Monoclinic Zr2Sn3Se10 from first principles

The starting structure is that of SnSe2 (P-3m1), with 2/5 of the Sn replaced by Zr in one ordered arrangement.

Method
The geometry is from PBE+D3(BJ) (VASP, 450 eV cutoff) under symmetry constraints. Values from r2SCAN+rVV10 (VASP) follow a separate relaxation.

Computing times, on virtual CPUs of a shared server
Method | k-points | Work | Runs | Total CPU time
PBE+D3(BJ) (VASP) | 9×9×2 | 5 cells of 15 atoms, relaxed | 36 | 11 h
r2SCAN+rVV10 (VASP) | 9×9×2 | 2 cells of 15 atoms, relaxed | 16 | 29 h
This crystal was computed as one of a series. A total includes any relaxation, mostly from another method's geometry, and further runs for band edges, spin states, other properties or references, whose cells and meshes can differ.

Structure
The crystal is monoclinic (C2/m). Its primitive cell in fractional coordinates:
a, b, c = 3.79, 7.176, 14.516 Å; α, β, γ = 95.98°, 90°, 105.31°
Se 0.9275 0.8549 0.3767
Se 0.272 0.5439 0.2247
Se 0.5274 0.0548 0.1798
Se 0.873 0.746 0.0198
Se 0.127 0.254 0.9802
Se 0.4726 0.9452 0.8202
Se 0.728 0.4561 0.7753
Se 0.0725 0.1451 0.6233
Se 0.327 0.654 0.582
Se 0.673 0.346 0.418
Zr 0.0987 0.1975 0.3002
Zr 0.9013 0.8025 0.6998
Sn 0.7021 0.4042 0.1009
Sn 0.2979 0.5958 0.8991
Sn 0.5 0 0.5

Properties
Method | Formation energy (eV/atom) | Volume per atom (Å³)
PBE+D3(BJ) | −0.705 | 25.24
r2SCAN+rVV10 | n/a | 26.36

It has no band gap in PBE+D3(BJ), and the states at the Fermi level are mainly Se p.